Relaxed structures: GaBP2

Biaxial strain was applied to GaBP2 in the (0001) plane. Positive strain is tensile. The atoms and the rest of the lattice relaxed, so that the only stress is the imposed one.

GaBP2 (P3m1), -0.5% biaxial strain in the (0001) plane, relaxed in PBEsol (ABINIT):
{"group": "P3m1", "cell": {"a": 3.474, "c": 5.922}, "sites": [["B", "1a", 0, 0, 0.9962], ["Ga", "1b", "1/3", "2/3", 0.4926], ["P", "1a", 0, 0, 0.6627], ["P", "1b", "1/3", "2/3", 0.0985]]}

GaBP2 (P3m1), +0.5% biaxial strain in the (0001) plane, relaxed in PBEsol (ABINIT):
{"group": "P3m1", "cell": {"a": 3.509, "c": 5.907}, "sites": [["B", "1a", 0, 0, 0.996], ["Ga", "1b", "1/3", "2/3", 0.4941], ["P", "1a", 0, 0, 0.6613], ["P", "1b", "1/3", "2/3", 0.0985]]}

GaBP2 (P3m1), +1% biaxial strain in the (0001) plane, other dimensions held, relaxed in PBEsol (ABINIT):
{"group": "P3m1", "cell": {"a": 3.526, "c": 5.916}, "sites": [["B", "1a", 0, 0, 0.9957], ["Ga", "1b", "1/3", "2/3", 0.4948], ["P", "1a", 0, 0, 0.6609], ["P", "1b", "1/3", "2/3", 0.0986]]}
